Relaxed structures: SnSi5Ge6

One point defect at a time was put into SnSi5Ge6: Si vacancy (site 3 of 3); Sn-on-Ge antisite (site 4 of 4); Sn interstitial. The perfect cell has 24 atoms. Its lattice was held, and the atoms relaxed.

A neutral Si vacancy (site 3 of 3) in SnSi5Ge6 (Pmm2), 24-atom cell, spin-polarized, relaxed in PBEsol (GPAW):
{"group": "Amm2", "cell": {"a": 11.995, "b": 7.979, "c": 11.264}, "sites": [["Ge", "2a", 0, 0, 0.3932], ["Ge", "2a", 0, 0, 0.9024], ["Ge", "4c", 0.337, 0, 0.3652], ["Ge", "4c", 0.3629, 0, 0.8851], ["Ge", "4e", 0.5, 0.2487, 0.1133], ["Ge", "8f", 0.1825, 0.2469, 0.6222], ["Si", "2b", 0.5, 0, 0.4924], ["Si", "4c", 0.1759, 0, 0.4977], ["Si", "4c", 0.1843, 0, 0.0019], ["Si", "8f", 0.3443, 0.2435, 0.7494], ["Sn", "4d", 0, 0.2457, 0.7504]]}

A neutral Sn-on-Ge antisite (site 4 of 4) in SnSi5Ge6 (Pmm2), 24-atom cell, relaxed in PBEsol (GPAW):
{"group": "Amm2", "cell": {"a": 11.995, "b": 7.979, "c": 11.264}, "sites": [["Ge", "2b", 0.5, 0, 0.3715], ["Ge", "4c", 0.1762, 0, 0.8709], ["Ge", "4c", 0.1799, 0, 0.3706], ["Ge", "4d", 0, 0.2497, 0.6447], ["Ge", "8f", 0.3331, 0.2498, 0.6216], ["Si", "4c", 0.3288, 0, 0.0035], ["Si", "4c", 0.3387, 0, 0.4987], ["Si", "4e", 0.5, 0.2391, 0.2417], ["Si", "8f", 0.173, 0.2489, 0.7518], ["Sn", "2a", 0, 0, 0.0023], ["Sn", "2a", 0, 0, 0.5007], ["Sn", "2b", 0.5, 0, 0.8717]]}

A neutral Sn interstitial in SnSi5Ge6 (Pmm2), 24-atom cell, relaxed in PBEsol (GPAW):
25
Lattice="-3.9893 0 -5.6319 3.9893 0 -5.6319 0 -11.9955 0" pbc="T T T"
Ge -0.573 0 -10.328
Ge 0.107 -7.919 -9.82
Ge 0.107 -4.076 -9.82
Si -1.835 -7.89 -8.393
Si -1.835 -4.106 -8.393
Sn -0.354 0 -7.631
Ge 2.154 -9.872 -7.248
Ge 2.154 -2.123 -7.248
Ge 2.154 -5.998 -7.077
Ge -1.835 -5.998 -6.928
Ge -1.835 -9.721 -6.837
Ge -1.835 -2.275 -6.837
Si -3.962 -9.839 -5.656
Si 0.292 -9.839 -5.656
Si -3.962 -2.156 -5.656
Si 0.292 -2.156 -5.656
Si -3.884 -5.998 -5.638
Si 0.214 -5.998 -5.638
Ge 0.892 0 -4.698
Ge 0.212 -7.919 -4.188
Ge 0.212 -4.076 -4.188
Sn -1.835 0 -3.529
Si -1.835 -7.888 -2.909
Si -1.835 -4.107 -2.909
Sn 0.674 0 -1.999
